Relaxed structures: MgF2

The crystal structure of MgF2 was changed from rutile to C2/m, Imma or Pnnm. The composition was held, and the atoms and the lattice relaxed within each structure's symmetry.

MgF2 (Imma), started as C2/m, relaxed in PBE (GPAW):
{"group": "Imma", "cell": {"a": 3.915, "b": 6.395, "c": 8.989}, "sites": [["F", "4a", 0, 0, 0], ["F", "4e", 0, 0.25, 0.3371], ["Mg", "4e", 0, 0.25, 0.1113]]}
